Relaxed structures: Sr2ZrHfO6

In Sr2ZrHfO6, every Sr atom was replaced by Ca, Ba or Pb. Each began in the structure of Sr2ZrHfO6, and the atoms and the lattice relaxed within its symmetry.

Ca2ZrHfO6 (Fm-3m), held on the lattice of Sr2ZrHfO6, relaxed in r2SCAN (VASP):
{"group": "Fm-3m", "cell": {"a": 8.256}, "sites": [["Ca", "8c", 0.25, 0.25, 0.25], ["Hf", "4a", 0, 0, 0], ["O", "24e", 0, 0, 0.2486], ["Zr", "4b", 0, 0, 0.5]]}

Ca2ZrHfO6 (Fm-3m), held on the lattice of Sr2ZrHfO6, relaxed in PBEsol (Quantum ESPRESSO):
{"group": "Fm-3m", "cell": {"a": 8.236}, "sites": [["Ca", "8c", 0.25, 0.25, 0.25], ["Hf", "4a", 0, 0, 0], ["O", "24e", 0, 0, 0.2493], ["Zr", "4b", 0, 0, 0.5]]}
